Relaxed structures: Cr2TiTa2C5

In Cr2TiTa2C5, every Cr atom was replaced by V, Nb or W. Each began in the structure of Cr2TiTa2C5, and the atoms and the lattice relaxed within its symmetry.

Cr2TiTa2C5 (R3m), spin-polarized, relaxed in rMS-RPBEl (VASP) (doubtful):
{"group": "R3m", "cell": {"a": 3.104, "c": 36.499}, "sites": [["C", "3a", 0, 0, 0.1026], ["C", "3a", 0, 0, 0.2975], ["C", "3a", 0, 0, 0.4989], ["C", "3a", 0, 0, 0.6991], ["C", "3a", 0, 0, 0.9018], ["Cr", "3a", 0, 0, 0.6002], ["Cr", "3a", 0, 0, 0.8007], ["Ta", "3a", 0, 0, 0.2003], ["Ta", "3a", 0, 0, 0.4015], ["Ti", "3a", 0, 0, 0.9973]]}

V2TiTa2C5 (R3m), relaxed in r2SCAN (VASP):
{"group": "R3m", "cell": {"a": 3.071, "c": 37.151}, "sites": [["C", "3a", 0, 0, 0.0982], ["C", "3a", 0, 0, 0.3008], ["C", "3a", 0, 0, 0.501], ["C", "3a", 0, 0, 0.7017], ["C", "3a", 0, 0, 0.8976], ["Ta", "3a", 0, 0, 0.5989], ["Ta", "3a", 0, 0, 0.7994], ["Ti", "3a", 0, 0, 0.0024], ["V", "3a", 0, 0, 0.2002], ["V", "3a", 0, 0, 0.3997]]}

V2TiTa2C5 (R3m), relaxed in rMS-RPBEl (VASP):
{"group": "R3m", "cell": {"a": 3.07, "c": 37.192}, "sites": [["C", "3a", 0, 0, 0.0981], ["C", "3a", 0, 0, 0.3009], ["C", "3a", 0, 0, 0.5011], ["C", "3a", 0, 0, 0.7018], ["C", "3a", 0, 0, 0.8975], ["Ta", "3a", 0, 0, 0.5988], ["Ta", "3a", 0, 0, 0.7994], ["Ti", "3a", 0, 0, 0.0022], ["V", "3a", 0, 0, 0.2002], ["V", "3a", 0, 0, 0.4]]}

Nb2TiTa2C5 (R3m), relaxed in rMS-RPBEl (VASP):
{"group": "R3m", "cell": {"a": 3.146, "c": 38.458}, "sites": [["C", "3a", 0, 0, 0.0999], ["C", "3a", 0, 0, 0.3007], ["C", "3a", 0, 0, 0.4995], ["C", "3a", 0, 0, 0.6987], ["C", "3a", 0, 0, 0.9011], ["Nb", "3a", 0, 0, 0.2005], ["Nb", "3a", 0, 0, 0.399], ["Ta", "3a", 0, 0, 0.6008], ["Ta", "3a", 0, 0, 0.7996], ["Ti", "3a", 0, 0, 0.0002]]}

W2TiTa2C5 (R3m), unstable to distortion according to a learned potential, relaxed in r2SCAN (VASP):
{"group": "R3m", "cell": {"a": 3.111, "c": 38.136}, "sites": [["C", "3a", 0, 0, 0.0991], ["C", "3a", 0, 0, 0.3009], ["C", "3a", 0, 0, 0.5001], ["C", "3a", 0, 0, 0.7001], ["C", "3a", 0, 0, 0.8996], ["Ta", "3a", 0, 0, 0.6006], ["Ta", "3a", 0, 0, 0.7996], ["Ti", "3a", 0, 0, 0.0008], ["W", "3a", 0, 0, 0.2], ["W", "3a", 0, 0, 0.3992]]}

W2TiTa2C5 (R3m), unstable to distortion according to a learned potential, relaxed in rMS-RPBEl (VASP):
{"group": "R3m", "cell": {"a": 3.108, "c": 38.115}, "sites": [["C", "3a", 0, 0, 0.0992], ["C", "3a", 0, 0, 0.3009], ["C", "3a", 0, 0, 0.5002], ["C", "3a", 0, 0, 0.7001], ["C", "3a", 0, 0, 0.8995], ["Ta", "3a", 0, 0, 0.6004], ["Ta", "3a", 0, 0, 0.7996], ["Ti", "3a", 0, 0, 0.0007], ["W", "3a", 0, 0, 0.2], ["W", "3a", 0, 0, 0.3994]]}

W2TiTa2C5 (R3m), held on the lattice of Cr2TiTa2C5, relaxed in PBEsol (VASP):
{"group": "R3m", "cell": {"a": 3.062, "c": 36.066}, "sites": [["C", "3a", 0, 0, 0.1002], ["C", "3a", 0, 0, 0.3006], ["C", "3a", 0, 0, 0.4996], ["C", "3a", 0, 0, 0.6984], ["C", "3a", 0, 0, 0.9014], ["Ta", "3a", 0, 0, 0.2005], ["Ta", "3a", 0, 0, 0.3989], ["Ti", "3a", 0, 0, 0.9991], ["W", "3a", 0, 0, 0.6013], ["W", "3a", 0, 0, 0.7998]]}

W2TiTa2C5 (R3m), held on the lattice of Cr2TiTa2C5, relaxed in r2SCAN (VASP):
{"group": "R3m", "cell": {"a": 3.107, "c": 36.619}, "sites": [["C", "3a", 0, 0, 0.0989], ["C", "3a", 0, 0, 0.3011], ["C", "3a", 0, 0, 0.5002], ["C", "3a", 0, 0, 0.6998], ["C", "3a", 0, 0, 0.8997], ["Ta", "3a", 0, 0, 0.6007], ["Ta", "3a", 0, 0, 0.7995], ["Ti", "3a", 0, 0, 0.001], ["W", "3a", 0, 0, 0.2002], ["W", "3a", 0, 0, 0.399]]}

W2TiTa2C5 (R3m), held on the lattice of Cr2TiTa2C5, relaxed in rMS-RPBEl (VASP):
{"group": "R3m", "cell": {"a": 3.103, "c": 36.502}, "sites": [["C", "3a", 0, 0, 0.1004], ["C", "3a", 0, 0, 0.3002], ["C", "3a", 0, 0, 0.4997], ["C", "3a", 0, 0, 0.6988], ["C", "3a", 0, 0, 0.9011], ["Ta", "3a", 0, 0, 0.2005], ["Ta", "3a", 0, 0, 0.3995], ["Ti", "3a", 0, 0, 0.9991], ["W", "3a", 0, 0, 0.6009], ["W", "3a", 0, 0, 0.7998]]}
